Relaxed structures: Ga2S3

In Ga2S3, every Ga atom was replaced by Al or In. Each began in the structure of Ga2S3, and the atoms and the lattice relaxed within its symmetry.

In2S3 (Cc), relaxed in PBEsol (Quantum ESPRESSO):
{"group": "Cc", "cell": {"a": 11.944, "b": 6.932, "c": 7.341, "beta": 123.53}, "sites": [["In", "4a", 0.3193, 0.4251, 0.9601], ["In", "4a", 0.4605, 0.0808, 0.3895], ["S", "4a", 0.1621, 0.3879, 0.5164], ["S", "4a", 0.309, 0.0605, 0.9816], ["S", "4a", 0.4881, 0.4321, 0.4033]]}
